Relaxed structures: SnGe4

In SnGe4, one Sn atom in 6 was replaced by Ga or In. All runs used one cell of 30 atoms, in which the atoms and the lattice relaxed.

SnGe4 (I41/a), relaxed in r2SCAN+SOC:
{"group": "I4_1/a", "origin": 2, "cell": {"a": 9.249, "c": 5.863}, "sites": [["Ge", "16f", 0.1049, 0.4548, 0.8919], ["Sn", "4b", 0, 0.25, 0.625]]}

SnGe4 (I41/a), relaxed in HSE06:
{"group": "I4_1/a", "origin": 2, "cell": {"a": 9.258, "c": 5.87}, "sites": [["Ge", "16f", 0.1047, 0.4546, 0.8915], ["Sn", "4b", 0, 0.25, 0.625]]}

SnGe4 (I41/a), relaxed in HISS:
{"group": "I4_1/a", "origin": 2, "cell": {"a": 9.188, "c": 5.826}, "sites": [["Ge", "16f", 0.1047, 0.4546, 0.3915], ["Sn", "4a", 0, 0.25, 0.125]]}

Ga substituting for Sn in SnGe4 (I41/a), 1 in 6, relaxed in r2SCAN:
{"group": "I-4", "cell": {"a": 9.206, "c": 17.495}, "sites": [["Ga", "2b", 0, 0, 0.5], ["Ge", "8g", 0.0997, 0.8075, 0.4161], ["Ge", "8g", 0.1017, 0.2937, 0.3401], ["Ge", "8g", 0.1042, 0.7941, 0.0778], ["Ge", "8g", 0.105, 0.2921, 0.6711], ["Ge", "8g", 0.1063, 0.7941, 0.7444], ["Ge", "8g", 0.1084, 0.2962, 0.0064], ["Sn", "2c", 0, 0.5, 0.25], ["Sn", "4e", 0, 0, 0.167], ["Sn", "4f", 0, 0.5, 0.5834]]}

Ga substituting for Sn in SnGe4 (I41/a), 1 in 6, relaxed in PBEsol:
{"group": "I-4", "cell": {"a": 9.195, "c": 17.476}, "sites": [["Ga", "2d", 0, 0.5, 0.75], ["Ge", "8g", 0.0997, 0.3079, 0.6663], ["Ge", "8g", 0.1014, 0.7938, 0.5901], ["Ge", "8g", 0.1044, 0.2944, 0.3279], ["Ge", "8g", 0.1052, 0.7921, 0.921], ["Ge", "8g", 0.1064, 0.2942, 0.9942], ["Ge", "8g", 0.1083, 0.7963, 0.2565], ["Sn", "2b", 0, 0, 0.5], ["Sn", "4e", 0, 0, 0.1666], ["Sn", "4f", 0, 0.5, 0.0829]]}

Ga substituting for Sn in SnGe4 (I41/a), 1 in 6, relaxed in r2SCAN+SOC:
{"group": "I-4", "cell": {"a": 9.198, "c": 17.514}, "sites": [["Ga", "2d", 0, 0.5, 0.75], ["Ge", "8g", 0.0996, 0.3076, 0.6662], ["Ge", "8g", 0.1016, 0.7937, 0.59], ["Ge", "8g", 0.1042, 0.2942, 0.3279], ["Ge", "8g", 0.105, 0.7921, 0.921], ["Ge", "8g", 0.1063, 0.2941, 0.9944], ["Ge", "8g", 0.1083, 0.7963, 0.2564], ["Sn", "2b", 0, 0, 0.5], ["Sn", "4e", 0, 0, 0.1666], ["Sn", "4f", 0, 0.5, 0.083]]}

Ga substituting for Sn in SnGe4 (I41/a), 1 in 6, relaxed in HSE06:
{"group": "I-4", "cell": {"a": 9.219, "c": 17.521}, "sites": [["Ga", "2d", 0, 0.5, 0.75], ["Ge", "8g", 0.0998, 0.3069, 0.666], ["Ge", "8g", 0.1017, 0.7939, 0.5898], ["Ge", "8g", 0.1043, 0.2944, 0.328], ["Ge", "8g", 0.1051, 0.7924, 0.921], ["Ge", "8g", 0.106, 0.2943, 0.9945], ["Ge", "8g", 0.1079, 0.7963, 0.2563], ["Sn", "2b", 0, 0, 0.5], ["Sn", "4e", 0, 0, 0.1666], ["Sn", "4f", 0, 0.5, 0.083]]}

In substituting for Sn in SnGe4 (I41/a), 1 in 6, relaxed in r2SCAN:
{"group": "I-4", "cell": {"a": 9.251, "c": 17.589}, "sites": [["Ge", "8g", 0.1036, 0.2952, 0.9937], ["Ge", "8g", 0.1037, 0.795, 0.5891], ["Ge", "8g", 0.1039, 0.7961, 0.2566], ["Ge", "8g", 0.1044, 0.2966, 0.662], ["Ge", "8g", 0.1068, 0.2957, 0.3275], ["Ge", "8g", 0.1075, 0.7946, 0.922], ["In", "2d", 0, 0.5, 0.75], ["Sn", "2b", 0, 0, 0.5], ["Sn", "4e", 0, 0, 0.1664], ["Sn", "4f", 0, 0.5, 0.0834]]}

In substituting for Sn in SnGe4 (I41/a), 1 in 6, relaxed in PBEsol:
{"group": "I-4", "cell": {"a": 9.239, "c": 17.57}, "sites": [["Ge", "8g", 0.1036, 0.2954, 0.9936], ["Ge", "8g", 0.1037, 0.7952, 0.5892], ["Ge", "8g", 0.1038, 0.7963, 0.2567], ["Ge", "8g", 0.1042, 0.297, 0.6622], ["Ge", "8g", 0.1071, 0.2959, 0.3275], ["Ge", "8g", 0.1077, 0.7946, 0.922], ["In", "2d", 0, 0.5, 0.75], ["Sn", "2b", 0, 0, 0.5], ["Sn", "4e", 0, 0, 0.1664], ["Sn", "4f", 0, 0.5, 0.0834]]}

In substituting for Sn in SnGe4 (I41/a), 1 in 6, relaxed in r2SCAN+SOC:
{"group": "I-4", "cell": {"a": 9.243, "c": 17.605}, "sites": [["Ge", "8g", 0.1036, 0.7952, 0.7437], ["Ge", "8g", 0.1036, 0.2951, 0.3391], ["Ge", "8g", 0.104, 0.2961, 0.0066], ["Ge", "8g", 0.1043, 0.7968, 0.4121], ["Ge", "8g", 0.1068, 0.7956, 0.0775], ["Ge", "8g", 0.1075, 0.2946, 0.672], ["In", "2b", 0, 0, 0.5], ["Sn", "2c", 0, 0.5, 0.25], ["Sn", "4e", 0, 0, 0.1666], ["Sn", "4f", 0, 0.5, 0.5836]]}

In substituting for Sn in SnGe4 (I41/a), 1 in 6, relaxed in HSE06:
{"group": "I-4", "cell": {"a": 9.262, "c": 17.608}, "sites": [["Ge", "8g", 0.1034, 0.2953, 0.9938], ["Ge", "8g", 0.1036, 0.7952, 0.5889], ["Ge", "8g", 0.1037, 0.7962, 0.2565], ["Ge", "8g", 0.1043, 0.2965, 0.6621], ["Ge", "8g", 0.1067, 0.2958, 0.3277], ["Ge", "8g", 0.1074, 0.7948, 0.9219], ["In", "2d", 0, 0.5, 0.75], ["Sn", "2b", 0, 0, 0.5], ["Sn", "4e", 0, 0, 0.1664], ["Sn", "4f", 0, 0.5, 0.0834]]}

In substituting for Sn in SnGe4 (I41/a), 1 in 6, relaxed in HISS:
{"group": "I-4", "cell": {"a": 9.193, "c": 17.477}, "sites": [["Ge", "8g", 0.1034, 0.7954, 0.7439], ["Ge", "8g", 0.1037, 0.2951, 0.3389], ["Ge", "8g", 0.1037, 0.2962, 0.0064], ["Ge", "8g", 0.1044, 0.7964, 0.4121], ["Ge", "8g", 0.1067, 0.7957, 0.0777], ["Ge", "8g", 0.1072, 0.2948, 0.6719], ["In", "2b", 0, 0, 0.5], ["Sn", "2c", 0, 0.5, 0.25], ["Sn", "4e", 0, 0, 0.1665], ["Sn", "4f", 0, 0.5, 0.5835]]}
